Relaxed structures: Na2TiMoO6

In Na2TiMoO6, every Ti atom was replaced by Si, Zr, Sn or Hf. Each began in the structure of Na2TiMoO6, and the atoms and the lattice relaxed within its symmetry.

Na2TiMoO6 (R3), relaxed in PBE (CP2K):
{"group": "R3", "cell": {"a": 5.48, "c": 13.634}, "sites": [["Mo", "3a", 0, 0, 0.5022], ["Na", "3a", 0, 0, 0.2579], ["Na", "3a", 0, 0, 0.755], ["O", "9b", 0.0046, 0.5541, 0.2355], ["O", "9b", 0.1168, 0.3373, 0.0712], ["Ti", "3a", 0, 0, 0.0084]]}

Na2SiMoO6 (R-3), relaxed in PBE (CP2K):
{"group": "R-3", "cell": {"a": 5.251, "c": 12.87}, "sites": [["Mo", "3b", 0, 0, 0.5], ["Na", "6c", 0, 0, 0.2501], ["O", "18f", 0.0118, 0.5317, 0.7471], ["Si", "3a", 0, 0, 0]]}

Na2ZrMoO6 (R3), relaxed in PBE (CP2K):
{"group": "R3", "cell": {"a": 5.608, "c": 13.935}, "sites": [["Mo", "3a", 0, 0, 0.4986], ["Na", "3a", 0, 0, 0.2598], ["Na", "3a", 0, 0, 0.7557], ["O", "9b", 0.0126, 0.569, 0.2346], ["O", "9b", 0.11, 0.3515, 0.0745], ["Zr", "3a", 0, 0, 0.0024]]}

Na2SnMoO6 (R-3), relaxed in PBE (CP2K):
{"group": "R-3", "cell": {"a": 5.567, "c": 13.702}, "sites": [["Mo", "3b", 0, 0, 0.5], ["Na", "6c", 0, 0, 0.2508], ["O", "18f", 0.0148, 0.4365, 0.2471], ["Sn", "3a", 0, 0, 0]]}

Na2HfMoO6 (R3), relaxed in PBEsol (Quantum ESPRESSO):
{"group": "R3", "cell": {"a": 5.514, "c": 13.644}, "sites": [["Hf", "3a", 0, 0, 0.9919], ["Mo", "3a", 0, 0, 0.4931], ["Na", "3a", 0, 0, 0.2381], ["Na", "3a", 0, 0, 0.7359], ["O", "9b", 0.0163, 0.574, 0.2446], ["O", "9b", 0.1088, 0.3454, 0.0837]]}

Na2HfMoO6 (R3), relaxed in PBE (CP2K):
{"group": "R3", "cell": {"a": 5.572, "c": 13.757}, "sites": [["Hf", "3a", 0, 0, 0.0094], ["Mo", "3a", 0, 0, 0.5077], ["Na", "3a", 0, 0, 0.263], ["Na", "3a", 0, 0, 0.7613], ["O", "9b", 0.0106, 0.4482, 0.2499], ["O", "9b", 0.1145, 0.7677, 0.0884]]}

Na2SiMoO6 (R3), held on the lattice of Na2TiMoO6, relaxed in PBEsol (Quantum ESPRESSO) (doubtful):
{"group": "R3", "cell": {"a": 5.398, "c": 13.395}, "sites": [["Mo", "3a", 0, 0, 0.4992], ["Na", "3a", 0, 0, 0.2547], ["Na", "3a", 0, 0, 0.7499], ["O", "9b", 0.0101, 0.505, 0.7369], ["O", "9b", 0.1685, 0.8313, 0.5743], ["Si", "3a", 0, 0, 0.0064]]}
